Computed properties of Ag3Hg2In3Te4Se4 (P2)

Ag3Hg2In3Te4Se4 was modelled from Ag3Hg2In3Te8 (P-4) by replacing 50% of the Te by Se in an ordered pattern.

r2SCAN: meta-GGA DFT (our DFT code), gave the structure
HSE06: hybrid DFT (our DFT code), relaxed for itself
PBEsol: plane-wave DFT (our DFT code), relaxed for itself

Computing times, on virtual CPUs of a shared AMD EPYC server
Method | k-points | One run
r2SCAN (our DFT code) | 4×4×2 | 2 min on 2 CPUs
r2SCAN (VASP) | 4×4×2 | not given
PBEsol (our DFT code) | 4×4×2 | 2.4 min on 1 CPU
r2SCAN+D4 (our DFT code) | 4×4×2 | 65 s on 2 CPUs
rMS-RPBEl (VASP) | 4×4×2 | not given
HSE06 (our DFT code) | 3×3×2 | 1.7 min on 4 CPUs
HISS (our DFT code) | 3×3×2 | 2 min on 4 CPUs
One run is the wall time to compute the 16-atom cell from scratch, at fixed geometry with those k-points, plus any analysis of its bands, orbitals and charges, which differs between methods. Semilocal runs correct the energies, forces and stresses of HSE06 (our DFT code) and HISS (our DFT code) for a coarse k-mesh, and a single run's time leaves them out.

Spin-orbit coupling is left out of the properties listed below, though the crystal holds Hg and Te. The HSE06 k-mesh is coarse, which can put its gap about 0.1 eV off.

The crystal is monoclinic (P2). Its primitive cell in extended XYZ format, in Å:
16
Lattice="6.3818 -0.0024 0 -0.0024 6.327 0 0 0 12.416" pbc="T T T"
Ag 0 0 0.2
Ag -0.001 3.163 2.873
Ag 3.191 -0.001 9.223
In 3.19 3.162 0.047
In -0.001 3.163 9.252
In 3.191 -0.001 3.021
Se 1.688 1.579 1.537
Se 4.691 4.746 1.537
Se 4.801 4.704 7.821
Se 1.578 1.62 7.821
Te 1.564 4.808 10.89
Te 4.816 1.517 10.89
Te 1.524 4.733 4.599
Te 4.856 1.592 4.599
Hg 0 0 6.363
Hg 3.19 3.162 6.24

Method | Band gap (eV) | Formation energy (eV/atom) | Volume per atom (Å³) | Harmonic-mean electron mass (m_e)
r2SCAN | 0.17 | −0.384 | 31.33 | n/a
HSE06 | 0.63 | −0.424 | 31.45 | 0.061
PBEsol | 0.00 | −0.252 | 30.44 | n/a

The r2SCAN gap is so narrow that the bands may be crossed or inverted. The hybrid HISS in our DFT code disagrees on the band gap, giving 1.01 eV.

At 0 K, the machine-learned potential PET-MAD-S 1.6 finds no imaginary vibration in a supercell of 64 atoms. Its r2SCAN energy of mixing from Ag3Hg2In3Te8 and Ag3Hg2In3Se8 in the P-4 structure is +12 meV/atom.